Relaxed structures: ScMn6Sn6

In ScMn6Sn6, the spins of the Mn atoms were started parallel, alternating in sign from one plane of Mn to the next, or absent. Indices refer to the conventional cell of the ordered crystal (P6/mmm). The atoms, the lattice and the sizes of the moments relaxed in each state.

ScMn6Sn6 (P6/mmm), spins ferromagnetic, relaxed in PBEsol:
{"group": "P6/mmm", "cell": {"a": 5.328, "c": 8.806}, "sites": [["Mn", "6i", 0, 0.5, 0.2477], ["Sc", "1a", 0, 0, 0], ["Sn", "2c", "1/3", "2/3", 0], ["Sn", "2d", "1/3", "2/3", 0.5], ["Sn", "2e", 0, 0, 0.3271]]}

ScMn6Sn6 (P6/mmm), spins alternating (0001) planes, relaxed in PBEsol:
{"group": "P6/mmm", "cell": {"a": 5.35, "c": 8.767}, "sites": [["Mn", "6i", 0, 0.5, 0.2468], ["Sc", "1a", 0, 0, 0], ["Sn", "2c", "1/3", "2/3", 0], ["Sn", "2d", "1/3", "2/3", 0.5], ["Sn", "2e", 0, 0, 0.3307]]}

ScMn6Sn6 (started in P6/mmm), spins alternating (10-11) planes, relaxed in PBEsol:
{"group": "Cmmm", "cell": {"a": 5.345, "b": 9.253, "c": 8.847}, "sites": [["Mn", "4l", 0, 0.5, 0.2471], ["Mn", "8m", 0.25, 0.25, 0.2468], ["Sc", "2a", 0, 0, 0], ["Sn", "4i", 0, 0.3321, 0], ["Sn", "4j", 0, 0.3328, 0.5], ["Sn", "4k", 0, 0, 0.3293]]}

ScMn6Sn6 (P6/mmm), no spin, relaxed in PBEsol:
{"group": "P6/mmm", "cell": {"a": 5.231, "c": 8.749}, "sites": [["Mn", "6i", 0, 0.5, 0.2459], ["Sc", "1a", 0, 0, 0], ["Sn", "2c", "1/3", "2/3", 0], ["Sn", "2d", "1/3", "2/3", 0.5], ["Sn", "2e", 0, 0, 0.3318]]}
